Relaxed structures: In3Sb2As

Shear strain was applied to In3Sb2As between [0001] and [11-20]. The strain is the decrease of the right angle between them, in hundredths of a radian. Indices refer to the conventional cell of the ordered crystal (P3m1). On the cubic axes of the simpler crystal in which Sb and As aren't told apart, [0001] is of the type <111> and [11-20] is of the type <110>. Only the atoms relaxed in the strained cells.

In3Sb2As (P3m1), +0.75% shear strain between [0001] and [11-20], relaxed in PBE:
6
Lattice="0.0086 2.2954 -3.9757 0.0086 2.2954 3.9757 11.2395 0.0421 0" pbc="T T T"
In 3.762 2.306 -1.325
Sb 6.622 2.325 -1.325
Sb 2.738 0.013 0
In 11.117 4.629 0
In 7.641 2.324 1.325
As 10.321 2.334 1.325

In3Sb2As (P3m1), +1.5% shear strain between [0001] and [11-20], relaxed in PBE:
6
Lattice="0.0172 2.2954 -3.9757 0.0172 2.2954 3.9757 11.2395 0.0843 0" pbc="T T T"
In 3.771 2.317 -1.326
Sb 6.63 2.355 -1.325
Sb 2.738 0.025 0
In 11.134 4.667 0
In 7.65 2.352 1.325
As 10.329 2.372 1.325

In3Sb2As (P3m1), +2.25% shear strain between [0001] and [11-20], relaxed in PBE:
6
Lattice="0.0258 2.2954 -3.9757 0.0258 2.2954 3.9757 11.2395 0.1264 0" pbc="T T T"
In 3.779 2.328 -1.326
Sb 6.639 2.385 -1.325
Sb 2.738 0.038 0
In 11.151 4.705 0
In 7.658 2.38 1.325
As 10.338 2.41 1.326
